Relaxed structures: CdHg2Se2Te

In CdHg2Se2Te, one Te atom in 6 was replaced by S, Br or Sb. All runs used one cell of 36 atoms, in which the atoms and the lattice relaxed.

CdHg2Se2Te (Cm), relaxed in r2SCAN:
{"group": "Cm", "cell": {"a": 7.709, "b": 13.341, "c": 7.305, "beta": 90.01}, "sites": [["Cd", "2a", 0.1861, 0.5, 0.0247], ["Cd", "2a", 0.3139, 0, 0.5247], ["Hg", "4b", 0.1617, 0.1714, 0.9998], ["Hg", "4b", 0.3383, 0.3286, 0.4997], ["Se", "4b", 0.1638, 0.1692, 0.6311], ["Se", "4b", 0.3362, 0.3309, 0.1311], ["Te", "2a", 0.1671, 0.5, 0.6362], ["Te", "2a", 0.3329, 0, 0.1363]]}

CdHg2Se2Te (Cm), relaxed in PBEsol:
{"group": "Cm", "cell": {"a": 7.63, "b": 13.241, "c": 7.243, "beta": 90.0}, "sites": [["Cd", "2a", 0.1853, 0.5, 0.4755], ["Cd", "2a", 0.3147, 0, 0.9755], ["Hg", "4b", 0.1621, 0.1717, 0.5008], ["Hg", "4b", 0.3379, 0.3283, 0.0008], ["Se", "4b", 0.1639, 0.1691, 0.8685], ["Se", "4b", 0.3361, 0.3309, 0.3685], ["Te", "2a", 0.1678, 0.5, 0.8632], ["Te", "2a", 0.3322, 0, 0.3632]]}

CdHg2Se2Te (started in Cm), relaxed in r2SCAN+D3(BJ):
{"group": "Cmc2_1", "cell": {"a": 13.257, "b": 7.662, "c": 7.265}, "sites": [["Cd", "4a", 0, 0.3134, 0.5251], ["Hg", "8b", 0.1712, 0.1621, 0.9992], ["Se", "8b", 0.1694, 0.1634, 0.6311], ["Te", "4a", 0, 0.3334, 0.1369]]}

CdHg2Se2Te (Cm), relaxed in r2SCAN0:
{"group": "Cm", "cell": {"a": 7.659, "b": 13.263, "c": 7.245, "beta": 90.01}, "sites": [["Cd", "2a", 0.1855, 0.5, 0.025], ["Cd", "2a", 0.3144, 0, 0.525], ["Hg", "4b", 0.1619, 0.1717, 0.9993], ["Hg", "4b", 0.3381, 0.3283, 0.4993], ["Se", "4b", 0.1635, 0.1695, 0.6316], ["Se", "4b", 0.3366, 0.3305, 0.1315], ["Te", "2a", 0.1685, 0.5, 0.6358], ["Te", "2a", 0.3315, 0, 0.1359]]}

CdHg2Se2Te (started in Cm), relaxed in HSE06:
{"group": "Cmc2_1", "cell": {"a": 13.341, "b": 7.713, "c": 7.287}, "sites": [["Cd", "4a", 0, 0.3144, 0.5245], ["Hg", "8b", 0.1715, 0.1619, 0.9998], ["Se", "8b", 0.1694, 0.1634, 0.6315], ["Te", "4a", 0, 0.3322, 0.1356]]}

S substituting for Te in CdHg2Se2Te (Cm), 1 in 6, relaxed in r2SCAN:
36
Lattice="-6.6345 3.8396 -7.2666 6.6345 3.8396 -7.2666 0 -7.6567 -7.2546" pbc="T T T"
Cd 0 2.441 -18.332
Hg -2.258 -1.187 -18.174
Hg 2.258 -1.187 -18.174
Se -2.272 -1.238 -15.482
Se 2.272 -1.238 -15.482
Te 0 2.566 -15.515
Cd 0 -2.382 -14.66
Cd 0 5.284 -14.727
Hg -4.491 -2.511 -14.631
Hg 4.491 -2.511 -14.631
Hg -2.306 1.272 -14.553
Hg 2.306 1.272 -14.553
Se -4.415 -2.545 -11.921
Se 4.415 -2.545 -11.921
Se -2.245 1.264 -11.863
Se 2.245 1.264 -11.863
Te 0 5.121 -11.898
Te 0 -2.574 -11.823
Cd 0 2.409 -11.082
Hg -2.305 -1.233 -10.902
Hg 2.305 -1.233 -10.902
Hg -4.365 2.574 -10.893
Hg 4.365 2.574 -10.893
Cd 0 -5.234 -10.807
Te 0 2.573 -8.257
S 0 -5.119 -8.231
Se -2.197 -1.258 -8.214
Se 2.197 -1.258 -8.214
Se -4.38 2.598 -8.207
Se 4.38 2.598 -8.207
Cd 0 -2.629 -7.538
Hg -2.232 1.249 -7.179
Hg 2.232 1.249 -7.179
Te 0 -2.557 -4.686
Se -2.211 1.277 -4.501
Se 2.211 1.277 -4.501

S substituting for Te in CdHg2Se2Te (Cm), 1 in 6, relaxed in PBEsol:
36
Lattice="-6.5817 3.7957 -7.2 6.5817 3.7957 -7.2 0 -7.591 -7.1998" pbc="T T T"
Cd 0 2.4 -18.161
Hg -2.246 -1.196 -18.012
Hg 2.246 -1.196 -18.012
Te 0 2.521 -15.374
Se -2.253 -1.245 -15.35
Se 2.253 -1.245 -15.35
Cd 0 5.211 -14.59
Hg -4.461 -2.493 -14.502
Hg 4.461 -2.493 -14.502
Cd 0 -2.385 -14.538
Hg -2.289 1.241 -14.415
Hg 2.289 1.241 -14.415
Se -4.381 -2.532 -11.822
Se 4.381 -2.532 -11.822
Se -2.23 1.242 -11.758
Se 2.23 1.242 -11.758
Te 0 5.066 -11.792
Te 0 -2.553 -11.728
Cd 0 2.381 -10.983
Hg -2.29 -1.234 -10.803
Hg 2.29 -1.234 -10.803
Hg -4.333 2.544 -10.794
Hg 4.333 2.544 -10.794
Cd 0 -5.189 -10.73
S 0 -5.084 -8.174
Te 0 2.533 -8.187
Se -2.18 -1.258 -8.144
Se 2.18 -1.258 -8.144
Se -4.349 2.568 -8.136
Se 4.349 2.568 -8.136
Cd 0 -2.62 -7.474
Hg -2.229 1.231 -7.129
Hg 2.229 1.231 -7.129
Te 0 -2.538 -4.65
Se -2.194 1.263 -4.471
Se 2.194 1.263 -4.471

S substituting for Te in CdHg2Se2Te (Cm), 1 in 6, relaxed in r2SCAN+D3(BJ):
36
Lattice="-6.5918 3.8184 -7.2269 6.5918 3.8184 -7.2269 0 -7.6101 -7.2128" pbc="T T T"
Cd 0 2.431 -18.236
Hg -2.237 -1.174 -18.07
Hg 2.237 -1.174 -18.07
Se -2.258 -1.226 -15.395
Se 2.258 -1.226 -15.395
Te 0 2.557 -15.436
Cd 0 5.258 -14.651
Hg -4.465 -2.492 -14.553
Hg 4.465 -2.492 -14.553
Cd 0 -2.36 -14.576
Hg -2.292 1.271 -14.472
Hg 2.292 1.271 -14.472
Se -4.384 -2.53 -11.86
Se 4.384 -2.53 -11.86
Te 0 -2.561 -11.758
Se -2.232 1.256 -11.8
Se 2.232 1.256 -11.8
Te 0 5.087 -11.839
Cd 0 2.392 -11.022
Hg -2.291 -1.226 -10.839
Hg 2.291 -1.226 -10.839
Hg -4.338 2.555 -10.826
Hg 4.338 2.555 -10.826
Cd 0 -5.204 -10.748
S 0 -5.086 -8.185
Se -2.182 -1.242 -8.169
Se 2.182 -1.242 -8.169
Se -4.346 2.584 -8.159
Te 0 2.565 -8.215
Se 4.346 2.584 -8.159
Cd 0 -2.609 -7.502
Hg -2.211 1.246 -7.127
Hg 2.211 1.246 -7.127
Te 0 -2.54 -4.666
Se -2.2 1.267 -4.468
Se 2.2 1.267 -4.468

S substituting for Te in CdHg2Se2Te (Cm), 1 in 6, relaxed in r2SCAN0:
36
Lattice="-6.5918 3.8129 -7.2021 6.5918 3.8129 -7.2021 0 -7.6159 -7.197" pbc="T T T"
Cd 0 2.42 -18.17
Hg -2.249 -1.192 -18.016
Hg 2.249 -1.192 -18.016
Se -2.264 -1.236 -15.352
Se 2.264 -1.236 -15.352
Te 0 2.531 -15.373
Cd 0 5.235 -14.597
Hg -4.458 -2.505 -14.496
Hg 4.458 -2.505 -14.496
Cd 0 -2.382 -14.544
Hg -2.292 1.253 -14.415
Hg 2.292 1.253 -14.415
Se -4.382 -2.539 -11.818
Se 4.382 -2.539 -11.818
Se -2.236 1.248 -11.757
Se 2.236 1.248 -11.757
Te 0 5.096 -11.788
Te 0 -2.556 -11.724
Cd 0 2.397 -10.988
Hg -2.29 -1.232 -10.805
Hg 2.29 -1.232 -10.805
Hg -4.337 2.558 -10.799
Hg 4.337 2.558 -10.799
Cd 0 -5.208 -10.732
S 0 -5.106 -8.164
Te 0 2.544 -8.181
Se -2.19 -1.255 -8.145
Se 2.19 -1.255 -8.145
Se -4.353 2.584 -8.14
Se 4.353 2.584 -8.14
Cd 0 -2.62 -7.476
Hg -2.225 1.239 -7.13
Hg 2.225 1.239 -7.13
Te 0 -2.538 -4.643
Se -2.203 1.264 -4.475
Se 2.203 1.264 -4.475

S substituting for Te in CdHg2Se2Te (Cm), 1 in 6, relaxed in HSE06:
36
Lattice="-6.6316 3.8375 -7.2436 6.6316 3.8375 -7.2436 0 -7.6712 -7.2416" pbc="T T T"
Cd 0 2.432 -18.27
Hg -2.266 -1.21 -18.127
Hg 2.266 -1.21 -18.127
Te 0 2.549 -15.457
Se -2.275 -1.25 -15.443
Se 2.275 -1.25 -15.443
Cd 0 5.268 -14.676
Hg -4.482 -2.525 -14.578
Hg 4.482 -2.525 -14.578
Cd 0 -2.409 -14.628
Hg -2.305 1.256 -14.507
Hg 2.305 1.256 -14.507
Se -4.41 -2.561 -11.882
Se 4.41 -2.561 -11.882
Te 0 5.126 -11.852
Te 0 -2.58 -11.792
Se -2.249 1.254 -11.827
Se 2.249 1.254 -11.827
Cd 0 2.411 -11.054
Hg -2.299 -1.241 -10.874
Hg 2.299 -1.241 -10.874
Hg -4.362 2.577 -10.867
Hg 4.362 2.577 -10.867
Cd 0 -5.245 -10.793
S 0 -5.143 -8.21
Se -2.202 -1.269 -8.193
Se 2.202 -1.269 -8.193
Se -4.383 2.603 -8.188
Te 0 2.561 -8.231
Se 4.383 2.603 -8.188
Cd 0 -2.644 -7.509
Hg -2.24 1.246 -7.183
Hg 2.24 1.246 -7.183
Te 0 -2.561 -4.662
Se -2.213 1.272 -4.507
Se 2.213 1.272 -4.507

Br substituting for Te in CdHg2Se2Te (Cm), 1 in 6, relaxed in r2SCAN:
36
Lattice="-6.7132 3.9001 -7.2824 6.7132 3.9001 -7.2824 0 -7.7509 -7.2567" pbc="T T T"
Cd 0 2.498 -18.429
Hg -2.299 -1.235 -18.204
Hg 2.299 -1.235 -18.204
Te 0 2.613 -15.584
Se -2.259 -1.175 -15.497
Se 2.259 -1.175 -15.497
Cd 0 -2.353 -14.708
Cd 0 5.33 -14.734
Hg -4.014 -2.827 -14.465
Hg 4.014 -2.827 -14.465
Hg -2.291 1.354 -14.509
Hg 2.291 1.354 -14.509
Se -4.448 -2.593 -11.857
Se 4.448 -2.593 -11.857
Te 0 -2.514 -11.858
Te 0 5.199 -11.906
Se -2.262 1.32 -11.835
Se 2.262 1.32 -11.835
Cd 0 -5.226 -11.085
Cd 0 2.479 -11.069
Hg -4.427 2.663 -10.976
Hg 4.427 2.663 -10.976
Hg -2.336 -1.203 -10.923
Hg 2.336 -1.203 -10.923
Br 0 -5.075 -8.302
Se -4.446 2.562 -8.257
Se 4.446 2.562 -8.257
Se -2.272 -1.263 -8.223
Se 2.272 -1.263 -8.223
Te 0 2.659 -8.238
Cd 0 -2.406 -7.51
Hg -2.249 1.25 -7.269
Hg 2.249 1.25 -7.269
Te 0 -2.592 -4.681
Se -2.238 1.306 -4.549
Se 2.238 1.306 -4.549

Br substituting for Te in CdHg2Se2Te (Cm), 1 in 6, relaxed in PBEsol:
36
Lattice="-6.6551 3.8655 -7.2051 6.6551 3.8655 -7.2051 0 -7.6845 -7.1809" pbc="T T T"
Cd 0 2.483 -18.216
Hg -2.282 -1.223 -18.021
Hg 2.282 -1.223 -18.021
Te 0 2.586 -15.403
Se -2.235 -1.17 -15.338
Se 2.235 -1.17 -15.338
Cd 0 -2.352 -14.551
Cd 0 5.278 -14.58
Hg -2.282 1.33 -14.369
Hg 2.282 1.33 -14.369
Hg -4.018 -2.774 -14.321
Hg 4.018 -2.774 -14.321
Te 0 5.152 -11.777
Se -4.413 -2.568 -11.725
Se 4.413 -2.568 -11.725
Te 0 -2.5 -11.728
Se -2.241 1.304 -11.714
Se 2.241 1.304 -11.714
Cd 0 -5.187 -10.963
Cd 0 2.46 -10.957
Hg -4.379 2.634 -10.859
Hg 4.379 2.634 -10.859
Hg -2.313 -1.196 -10.813
Hg 2.313 -1.196 -10.813
Br 0 -5.051 -8.194
Se -4.408 2.545 -8.167
Se 4.408 2.545 -8.167
Te 0 2.629 -8.153
Se -2.251 -1.25 -8.136
Se 2.251 -1.25 -8.136
Cd 0 -2.392 -7.424
Hg -2.239 1.247 -7.196
Hg 2.239 1.247 -7.196
Te 0 -2.566 -4.62
Se -2.221 1.29 -4.502
Se 2.221 1.29 -4.502

Br substituting for Te in CdHg2Se2Te (Cm), 1 in 6, relaxed in r2SCAN+D3(BJ):
36
Lattice="-6.6702 3.8735 -7.2361 6.6702 3.8735 -7.2361 0 -7.7104 -7.2172" pbc="T T T"
Cd 0 2.474 -18.317
Hg -2.275 -1.233 -18.091
Hg 2.275 -1.233 -18.091
Te 0 2.59 -15.49
Se -2.249 -1.165 -15.403
Se 2.249 -1.165 -15.403
Cd 0 -2.335 -14.613
Cd 0 5.289 -14.647
Hg -4.008 -2.813 -14.399
Hg 4.008 -2.813 -14.399
Hg -2.275 1.345 -14.411
Hg 2.275 1.345 -14.411
Se -4.424 -2.585 -11.797
Se 4.424 -2.585 -11.797
Te 0 -2.508 -11.777
Se -2.248 1.305 -11.755
Se 2.248 1.305 -11.755
Te 0 5.156 -11.835
Cd 0 -5.208 -11.015
Cd 0 2.457 -10.992
Hg -2.331 -1.208 -10.858
Hg 2.331 -1.208 -10.858
Hg -4.402 2.643 -10.913
Hg 4.402 2.643 -10.913
Br 0 -5.086 -8.236
Se -2.257 -1.263 -8.174
Se 2.257 -1.263 -8.174
Se -4.416 2.538 -8.211
Se 4.416 2.538 -8.211
Te 0 2.652 -8.18
Cd 0 -2.415 -7.477
Hg -2.23 1.237 -7.221
Hg 2.23 1.237 -7.221
Te 0 -2.582 -4.662
Se -2.228 1.299 -4.517
Se 2.228 1.299 -4.517

Br substituting for Te in CdHg2Se2Te (Cm), 1 in 6, relaxed in HSE06:
36
Lattice="-6.7048 3.8894 -7.3335 6.7048 3.8894 -7.3335 0 -7.7223 -7.3037" pbc="T T T"
Cd 0 2.5 -18.547
Hg -2.312 -1.236 -18.318
Hg 2.312 -1.236 -18.318
Te 0 2.612 -15.693
Se -2.261 -1.181 -15.614
Se 2.261 -1.181 -15.614
Cd 0 -2.367 -14.817
Cd 0 5.328 -14.812
Hg -2.288 1.351 -14.61
Hg 2.288 1.351 -14.61
Hg -4.005 -2.802 -14.527
Hg 4.005 -2.802 -14.527
Te 0 -2.498 -11.96
Te 0 5.195 -11.983
Se -4.433 -2.585 -11.936
Se 4.433 -2.585 -11.936
Se -2.264 1.312 -11.937
Se 2.264 1.312 -11.937
Cd 0 -5.205 -11.167
Cd 0 2.473 -11.144
Hg -2.319 -1.197 -10.978
Hg 2.319 -1.197 -10.978
Hg -4.413 2.653 -11.038
Hg 4.413 2.653 -11.038
Br 0 -5.035 -8.39
Se -2.272 -1.253 -8.289
Se 2.272 -1.253 -8.289
Se -4.444 2.585 -8.322
Te 0 2.617 -8.307
Se 4.444 2.585 -8.322
Cd 0 -2.383 -7.533
Hg -2.275 1.259 -7.317
Hg 2.275 1.259 -7.317
Te 0 -2.572 -4.706
Se -2.238 1.294 -4.603
Se 2.238 1.294 -4.603

Sb substituting for Te in CdHg2Se2Te (Cm), 1 in 6, relaxed in r2SCAN:
36
Lattice="-6.6638 3.8626 -7.31 6.6638 3.8626 -7.31 0 -7.6791 -7.2856" pbc="T T T"
Cd 0 2.405 -18.413
Hg -2.287 -1.245 -18.198
Hg 2.287 -1.245 -18.198
Te 0 2.59 -15.585
Se -2.28 -1.277 -15.535
Se 2.28 -1.277 -15.535
Cd 0 -2.384 -14.813
Cd 0 5.32 -14.816
Hg -2.283 1.225 -14.637
Hg 2.283 1.225 -14.637
Hg -4.623 -2.436 -14.548
Hg 4.623 -2.436 -14.548
Te 0 -2.547 -11.979
Te 0 5.153 -11.971
Se -4.391 -2.599 -11.87
Se 4.391 -2.599 -11.87
Se -2.258 1.27 -11.929
Se 2.258 1.27 -11.929
Cd 0 -5.298 -11.168
Cd 0 2.431 -11.152
Hg -2.264 -1.23 -10.936
Hg 2.264 -1.23 -10.936
Hg -4.377 2.599 -10.927
Hg 4.377 2.599 -10.927
Sb 0 -4.989 -8.403
Te 0 2.558 -8.313
Se -4.427 2.663 -8.257
Se 4.427 2.663 -8.257
Se -2.27 -1.223 -8.25
Se 2.27 -1.223 -8.25
Cd 0 -2.357 -7.46
Hg -2.338 1.301 -7.325
Hg 2.338 1.301 -7.325
Te 0 -2.582 -4.63
Se -2.269 1.236 -4.643
Se 2.269 1.236 -4.643

Sb substituting for Te in CdHg2Se2Te (Cm), 1 in 6, relaxed in PBEsol:
36
Lattice="-6.6095 3.8233 -7.2579 6.6095 3.8233 -7.2579 0 -7.6017 -7.2341" pbc="T T T"
Cd 0 2.395 -18.282
Hg -2.27 -1.217 -18.082
Hg 2.27 -1.217 -18.082
Te 0 2.557 -15.476
Se -2.257 -1.258 -15.432
Se 2.257 -1.258 -15.432
Cd 0 -2.365 -14.69
Cd 0 5.258 -14.702
Hg -4.517 -2.447 -14.468
Hg 4.517 -2.447 -14.468
Hg -2.273 1.227 -14.523
Hg 2.273 1.227 -14.523
Te 0 -2.513 -11.886
Te 0 5.105 -11.884
Se -4.357 -2.562 -11.799
Se 4.357 -2.562 -11.799
Se -2.238 1.263 -11.842
Se 2.238 1.263 -11.842
Cd 0 -5.219 -11.063
Cd 0 2.417 -11.067
Hg -2.258 -1.211 -10.86
Hg 2.258 -1.211 -10.86
Hg -4.335 2.589 -10.86
Hg 4.335 2.589 -10.86
Sb 0 -4.985 -8.316
Te 0 2.533 -8.253
Se -2.241 -1.226 -8.194
Se 2.241 -1.226 -8.194
Se -4.385 2.618 -8.204
Se 4.385 2.618 -8.204
Cd 0 -2.364 -7.395
Hg -2.304 1.273 -7.266
Hg 2.304 1.273 -7.266
Te 0 -2.545 -4.592
Se -2.245 1.238 -4.608
Se 2.245 1.238 -4.608

Sb substituting for Te in CdHg2Se2Te (Cm), 1 in 6, relaxed in r2SCAN+D3(BJ):
36
Lattice="-6.6228 3.8378 -7.2717 6.6228 3.8378 -7.2717 0 -7.6278 -7.2465" pbc="T T T"
Cd 0 2.378 -18.316
Hg -2.279 -1.249 -18.096
Hg 2.279 -1.249 -18.096
Te 0 2.579 -15.505
Se -2.272 -1.271 -15.45
Se 2.272 -1.271 -15.45
Cd 0 -2.368 -14.739
Cd 0 5.293 -14.742
Hg -2.27 1.22 -14.561
Hg 2.27 1.22 -14.561
Hg -4.602 -2.399 -14.455
Hg 4.602 -2.399 -14.455
Te 0 -2.538 -11.922
Se -2.246 1.258 -11.87
Se 2.246 1.258 -11.87
Te 0 5.12 -11.913
Se -4.358 -2.59 -11.802
Se 4.358 -2.59 -11.802
Cd 0 -5.272 -11.117
Cd 0 2.414 -11.102
Hg -2.243 -1.225 -10.873
Hg 2.243 -1.225 -10.873
Hg -4.353 2.571 -10.864
Hg 4.353 2.571 -10.864
Sb 0 -4.939 -8.37
Te 0 2.541 -8.278
Se -2.26 -1.205 -8.206
Se 2.26 -1.205 -8.206
Se -4.402 2.666 -8.212
Se 4.402 2.666 -8.212
Cd 0 -2.327 -7.422
Hg -2.33 1.307 -7.287
Hg 2.33 1.307 -7.287
Te 0 -2.576 -4.61
Se -2.256 1.217 -4.624
Se 2.256 1.217 -4.624

Sb substituting for Te in CdHg2Se2Te (Cm), 1 in 6, relaxed in HSE06:
36
Lattice="-6.6673 3.8619 -7.3004 6.6673 3.8619 -7.3004 0 -7.6913 -7.2832" pbc="T T T"
Cd 0 2.422 -18.398
Hg -2.29 -1.233 -18.201
Hg 2.29 -1.233 -18.201
Te 0 2.577 -15.564
Se -2.271 -1.268 -15.531
Se 2.271 -1.268 -15.531
Cd 0 -2.4 -14.776
Cd 0 5.307 -14.783
Hg -4.554 -2.499 -14.577
Hg 4.554 -2.499 -14.577
Hg -2.291 1.235 -14.618
Hg 2.291 1.235 -14.618
Se -4.398 -2.596 -11.876
Se 4.398 -2.596 -11.876
Te 0 -2.542 -11.943
Se -2.258 1.27 -11.914
Se 2.258 1.27 -11.914
Te 0 5.16 -11.939
Cd 0 -5.286 -11.119
Cd 0 2.437 -11.123
Hg -2.283 -1.231 -10.94
Hg 2.283 -1.231 -10.94
Hg -4.37 2.613 -10.932
Hg 4.37 2.613 -10.932
Sb 0 -5.054 -8.344
Se -4.415 2.628 -8.254
Te 0 2.555 -8.284
Se 4.415 2.628 -8.254
Se -2.265 -1.239 -8.25
Se 2.265 -1.239 -8.25
Cd 0 -2.401 -7.455
Hg -2.323 1.271 -7.308
Hg 2.323 1.271 -7.308
Te 0 -2.563 -4.617
Se -2.268 1.25 -4.628
Se 2.268 1.25 -4.628
